Sr2Rh4CuSb3 (P-4m2)

The starting structure is a calculated one from the Alexandria database (agm004529558).

How was it computed?
r2SCAN: meta-GGA DFT (VASP), gave the structure
HSE06: hybrid DFT (VASP), at the r2SCAN geometry
PBEsol: plane-wave DFT (GPAW), relaxed for itself
SevenNet-l3i5: machine-learned potential, relaxed for itself

Computing times, on virtual CPUs of a shared Intel Xeon server
Method | k-points | One run
r2SCAN (VASP) | 7×7×3 | not given
r2SCAN (GPAW) | 7×7×3 | 8.1 min on 8 CPUs
PBEsol (GPAW) | 7×7×3 | 1.8 min on 8 CPUs
HSE06 (VASP) | 8×8×4 | not given
SevenNet-l3i5 | n/a | under 1 s on 1 CPU
PBEsol+DMFT (w2dynamics) | 8×8×4 | not given
One run is the wall time to compute the 10-atom cell from scratch, at fixed geometry with those k-points, plus any analysis of its bands, orbitals and charges, which differs between methods. HSE06 (VASP) takes its exact exchange from every second k-point along each axis. DMFT's k-points and times are for primitive cells, which can have fewer atoms, and one run covers its bands and all the iterations of its loop.

HSE06 tends to make a metal's bands too wide and its moments too large, so a GGA is often nearer to measurement. The density of states is a broadened average over interpolated bands, and can be 20% or more from the value at the Fermi level itself.

Where are the atoms?
The crystal is tetragonal (P-4m2). Its primitive cell in POSCAR format:
Sr2Rh4CuSb3
1.0
4.4137 0 0
0 4.4137 0
0 0 10.7507
Cu Sr Rh Sb
1 2 4 3
Direct
0.5 0.5 0.5
0 0.5 0.2603
0.5 0 0.7397
0 0 0
0.5 0.5 0
0 0.5 0.6248
0.5 0 0.3752
0 0 0.5
0 0.5 0.8658
0.5 0 0.1342

What does the calculation predict?
Method | Formation energy (eV/atom) | Volume per atom (Å³) | Bulk modulus (GPa) | Density of states at E_F (states/eV per atom)
r2SCAN | −0.675 | 20.94 | n/a | 0.67
HSE06 | n/a | n/a | n/a | 0.43
PBEsol | −0.589 | 20.52 | n/a | 0.64
SevenNet-l3i5 | −0.595 | 21.39 | 92 | n/a

It has no band gap in r2SCAN, and the states at the Fermi level are mainly Rh d. It has none in HSE06 either. Dynamical mean-field theory (PBEsol+DMFT in w2dynamics; U = 4.5 eV and J = 0.67 eV on Rh d; a static U of 2 eV on Sb p) describes the paramagnet at 600 K. Such results depend on U and J, and some true Mott insulators stay metals. The paramagnet is a Fermi liquid. It has a mass enhancement of 1.1 and no large unscreened d moment.

What is known of its stability?
At 0 K, SevenNet-l3i5 finds no imaginary vibration in a supercell of 40 atoms.